Crystal record: SiBiS (C2/m)

This crystal was modelled from GeSbS (C2/m) by replacing Sb by Bi, then replacing Ge by Si.

Method
Structure relaxed by r2SCAN+rVV10 in the program VASP.

Computing times, on virtual CPUs of a shared AMD EPYC server
Method | k-points | One run
r2SCAN+rVV10 (VASP) | 11×6×11 | 5.4 min on 12 CPUs
One run is the wall time to compute the 6-atom cell from scratch, at fixed geometry with those k-points, plus any analysis of its bands, orbitals and charges, which differs between methods.

The formation energy's elemental references include the S8 molecule. The density of states is a broadened average over interpolated bands, and can be 20% or more from the value at the Fermi level itself. A review of the runs doubts the density of states from r2SCAN+rVV10 (VASP), as the k-mesh, or the interpolation on it, may be too coarse.

Properties
Property | r2SCAN+rVV10
Formation energy (eV/atom) | −0.272
Volume per atom (Å³) | 26.48
Density of states at E_F (states/eV per atom) | 0.10

It has no band gap in r2SCAN+rVV10, and the states at the Fermi level are mainly Bi p.

Structure
The crystal is monoclinic, C2/m (No. 12), with a = 14.803 Å, b = 3.265 Å, c = 7.179 Å, β = 113.7°. Its sites are S 4i (0.6322, 0, 0.254); Si 4i (0.0725, 0, 0.365); Bi 4i (0.1278, 0, 0.774).